Relaxed structures: Hf5TaC6

The outermost plane of C on both faces of a (010) film of Hf5TaC6 was replaced by B, Si or Ge. The film has 36 atoms in its cell. They relaxed, at the in-plane lattice that an earlier step gave it.

A (010) film of Hf5TaC6, about 15 Å thick ({110} on the underlying cubic axes), relaxed in PBEsol:
36
Lattice="5.6036 0 0 -1.8683 5.2806 0 0 0 25.9496" pbc="T T F"
Hf 0 0 6.638
C 3.709 1.277 6.599
Hf 1.868 2.64 6.634
C 0.026 4.003 6.599
Ta 2.802 0 8.057
C 0.955 1.306 8.067
Hf -0.934 2.64 8.092
C 2.78 3.974 8.067
C 3.726 1.308 9.733
C 0.009 3.973 9.733
Hf 0 0 9.781
Hf 1.868 2.64 9.772
Hf 2.802 0 11.352
C 0.947 1.338 11.377
Hf -0.934 2.64 11.352
C 2.788 3.943 11.377
Hf 0 0 12.975
C 3.708 1.343 12.975
Ta 1.868 2.64 12.975
C 0.028 3.938 12.975
Hf 2.802 0 14.598
C 0.947 1.338 14.572
Hf -0.934 2.64 14.598
C 2.788 3.943 14.572
Hf 0 0 16.169
C 3.726 1.308 16.216
Hf 1.868 2.64 16.178
C 0.009 3.973 16.216
Ta 2.802 0 17.893
C 0.955 1.306 17.883
Hf -0.934 2.64 17.858
C 2.78 3.974 17.883
Hf 0 0 19.311
Hf 1.868 2.64 19.315
C 3.709 1.277 19.351
C 0.026 4.003 19.351

A (010) film of Hf5TaC6, about 15 Å thick ({110} on the underlying cubic axes), relaxed in r2SCAN:
36
Lattice="5.6036 0 0 -1.8683 5.2806 0 0 0 25.9496" pbc="T T F"
C 3.71 1.278 6.545
C 0.026 4.002 6.545
Hf 0 0 6.576
Hf 1.868 2.64 6.573
Ta 2.802 0 7.988
C 0.955 1.306 8.009
Hf -0.934 2.64 8.043
C 2.78 3.975 8.009
C 3.727 1.309 9.705
Hf 1.868 2.64 9.742
C 0.008 3.972 9.705
Hf 0 0 9.751
Hf 2.802 0 11.333
Hf -0.934 2.64 11.336
C 0.947 1.337 11.36
C 2.788 3.943 11.36
Hf 0 0 12.975
C 3.706 1.344 12.975
Ta 1.868 2.64 12.975
C 0.029 3.937 12.975
Hf 2.802 0 14.616
C 0.947 1.337 14.59
Hf -0.934 2.64 14.613
C 2.788 3.943 14.59
Hf 0 0 16.198
C 3.727 1.309 16.244
Hf 1.868 2.64 16.207
C 0.008 3.972 16.244
C 0.955 1.306 17.941
Hf -0.934 2.64 17.907
C 2.78 3.975 17.941
Ta 2.802 0 17.962
Hf 0 0 19.373
C 3.71 1.278 19.405
Hf 1.868 2.64 19.377
C 0.026 4.002 19.405

A (010) film of Hf5TaC6, about 15 Å thick ({110} on the underlying cubic axes), with B for the outermost C, relaxed in PBEsol:
36
Lattice="5.6036 0 0 -1.8683 5.2806 0 0 0 25.7516" pbc="T T F"
B 3.296 0.698 6.08
B 0.439 4.583 6.08
Hf 0 0 6.478
Hf 1.868 2.64 6.476
C 0.908 1.338 7.953
C 2.827 3.943 7.953
Hf -0.934 2.64 8.069
Ta 2.802 0 8.204
C 3.737 1.322 9.613
C -0.002 3.959 9.613
Hf 0 0 9.67
Hf 1.868 2.64 9.663
Hf 2.802 0 11.286
C 0.949 1.339 11.283
Hf -0.934 2.64 11.265
C 2.786 3.942 11.283
Hf 0 0 12.876
C 3.709 1.34 12.876
Ta 1.868 2.64 12.876
C 0.027 3.94 12.876
Hf 2.802 0 14.465
C 0.949 1.339 14.468
Hf -0.934 2.64 14.487
C 2.786 3.942 14.468
Hf 0 0 16.082
C 3.737 1.322 16.139
Hf 1.868 2.64 16.088
C -0.002 3.959 16.139
Ta 2.802 0 17.548
Hf -0.934 2.64 17.683
C 0.908 1.338 17.798
C 2.827 3.943 17.798
Hf 0 0 19.274
Hf 1.868 2.64 19.276
B 3.296 0.698 19.671
B 0.439 4.583 19.671

A (010) film of Hf5TaC6, about 15 Å thick ({110} on the underlying cubic axes), with B for the outermost C, relaxed in r2SCAN:
36
Lattice="5.6036 0 0 -1.8683 5.2806 0 0 0 25.7516" pbc="T T F"
B 3.296 0.699 6.022
B 0.439 4.582 6.022
Hf 0 0 6.419
Hf 1.868 2.64 6.418
C 0.902 1.342 7.9
C 2.833 3.939 7.9
Hf -0.934 2.64 8.033
Ta 2.802 0 8.152
Hf 0 0 9.639
C 3.736 1.32 9.582
Hf 1.868 2.64 9.633
C -0.001 3.96 9.582
Hf 2.802 0 11.27
C 0.949 1.339 11.269
Hf -0.934 2.64 11.25
C 2.787 3.941 11.269
Hf 0 0 12.876
C 3.707 1.34 12.876
Ta 1.868 2.64 12.876
C 0.028 3.94 12.876
Hf 2.802 0 14.481
C 0.949 1.339 14.483
Hf -0.934 2.64 14.501
C 2.787 3.941 14.483
Hf 0 0 16.112
Hf 1.868 2.64 16.118
C 3.736 1.32 16.17
C -0.001 3.96 16.17
Ta 2.802 0 17.599
Hf -0.934 2.64 17.719
C 0.902 1.342 17.852
C 2.833 3.939 17.852
Hf 0 0 19.333
Hf 1.868 2.64 19.334
B 3.296 0.699 19.73
B 0.439 4.582 19.73

A (010) film of Hf5TaC6, about 15 Å thick ({110} on the underlying cubic axes), with Si for the outermost C, relaxed in PBEsol:
36
Lattice="5.6036 0 0 -1.8683 5.2806 0 0 0 25.7516" pbc="T T F"
Si 3.533 1.031 5.515
Si 0.203 4.249 5.515
Hf 0 0 6.531
Hf 1.868 2.64 6.528
C 0.949 1.309 8
C 2.786 3.972 8
Hf -0.934 2.64 8.066
Ta 2.802 0 8.168
C 3.727 1.307 9.588
C 0.008 3.973 9.588
Hf 0 0 9.685
Hf 1.868 2.64 9.678
Hf 2.802 0 11.282
C 0.949 1.338 11.289
Hf -0.934 2.64 11.264
C 2.786 3.942 11.289
Hf 0 0 12.876
C 3.71 1.342 12.876
Ta 1.868 2.64 12.876
C 0.025 3.939 12.876
Hf 2.802 0 14.469
C 0.949 1.338 14.463
Hf -0.934 2.64 14.487
C 2.786 3.942 14.463
Hf 0 0 16.066
Hf 1.868 2.64 16.073
C 3.727 1.307 16.163
C 0.008 3.973 16.163
Ta 2.802 0 17.583
Hf -0.934 2.64 17.686
C 0.949 1.309 17.752
C 2.786 3.972 17.752
Hf 0 0 19.221
Hf 1.868 2.64 19.224
Si 3.533 1.031 20.237
Si 0.203 4.249 20.237

A (010) film of Hf5TaC6, about 15 Å thick ({110} on the underlying cubic axes), with Si for the outermost C, relaxed in r2SCAN:
36
Lattice="5.6036 0 0 -1.8683 5.2806 0 0 0 25.7516" pbc="T T F"
Si 3.533 1.033 5.444
Si 0.202 4.248 5.444
Hf 0 0 6.471
Hf 1.868 2.64 6.468
C 0.947 1.31 7.948
C 2.789 3.971 7.948
Hf -0.934 2.64 8.026
Ta 2.802 0 8.121
C 3.727 1.306 9.555
Hf 1.868 2.64 9.648
C 0.008 3.974 9.555
Hf 0 0 9.655
Hf 2.802 0 11.268
C 0.949 1.339 11.274
Hf -0.934 2.64 11.251
C 2.786 3.942 11.274
Hf 0 0 12.876
C 3.709 1.342 12.876
Ta 1.868 2.64 12.876
C 0.026 3.938 12.876
Hf 2.802 0 14.484
C 0.949 1.339 14.477
Hf -0.934 2.64 14.501
C 2.786 3.942 14.477
Hf 0 0 16.097
Hf 1.868 2.64 16.104
C 3.727 1.306 16.197
C 0.008 3.974 16.197
Ta 2.802 0 17.63
Hf -0.934 2.64 17.726
C 0.947 1.31 17.804
C 2.789 3.971 17.804
Hf 0 0 19.281
Hf 1.868 2.64 19.284
Si 3.533 1.033 20.308
Si 0.202 4.248 20.308

A (010) film of Hf5TaC6, about 15 Å thick ({110} on the underlying cubic axes), with Ge for the outermost C, relaxed in PBEsol:
36
Lattice="5.6036 0 0 -1.8683 5.2806 0 0 0 25.7516" pbc="T T F"
Ge 3.613 1.146 5.385
Ge 0.122 4.135 5.385
Hf 0 0 6.524
Hf 1.868 2.64 6.521
C 0.959 1.301 7.996
C 2.776 3.98 7.996
Hf -0.934 2.64 8.066
Ta 2.802 0 8.175
C 3.724 1.303 9.586
C 0.011 3.978 9.586
Hf 0 0 9.686
Hf 1.868 2.64 9.679
Hf 2.802 0 11.284
C 0.947 1.34 11.288
Hf -0.934 2.64 11.265
C 2.788 3.941 11.288
Hf 0 0 12.876
C 3.711 1.342 12.876
Ta 1.868 2.64 12.876
C 0.024 3.938 12.876
Hf 2.802 0 14.468
C 0.947 1.34 14.463
Hf -0.934 2.64 14.486
C 2.788 3.941 14.463
Hf 0 0 16.065
Hf 1.868 2.64 16.072
C 3.724 1.303 16.166
C 0.011 3.978 16.166
Ta 2.802 0 17.577
Hf -0.934 2.64 17.686
C 0.959 1.301 17.756
C 2.776 3.98 17.756
Hf 0 0 19.228
Hf 1.868 2.64 19.23
Ge 3.613 1.146 20.367
Ge 0.122 4.135 20.367

A (010) film of Hf5TaC6, about 15 Å thick ({110} on the underlying cubic axes), with Ge for the outermost C, relaxed in r2SCAN:
36
Lattice="5.6036 0 0 -1.8683 5.2806 0 0 0 25.7516" pbc="T T F"
Ge 3.623 1.161 5.318
Ge 0.112 4.12 5.318
Hf 0 0 6.462
Hf 1.868 2.64 6.46
C 0.959 1.301 7.943
C 2.777 3.98 7.943
Hf -0.934 2.64 8.022
Ta 2.802 0 8.131
C 3.724 1.301 9.552
Hf 1.868 2.64 9.649
C 0.012 3.979 9.552
Hf 0 0 9.656
Hf 2.802 0 11.27
C 0.947 1.34 11.273
Hf -0.934 2.64 11.252
C 2.788 3.94 11.273
Hf 0 0 12.876
C 3.71 1.343 12.876
Ta 1.868 2.64 12.876
C 0.026 3.938 12.876
Hf 2.802 0 14.481
C 0.947 1.34 14.478
Hf -0.934 2.64 14.499
C 2.788 3.94 14.478
Hf 0 0 16.095
Hf 1.868 2.64 16.102
C 3.724 1.301 16.199
C 0.012 3.979 16.199
Ta 2.802 0 17.621
Hf -0.934 2.64 17.73
C 0.959 1.301 17.809
C 2.777 3.98 17.809
Hf 0 0 19.29
Hf 1.868 2.64 19.292
Ge 3.623 1.161 20.434
Ge 0.112 4.12 20.434
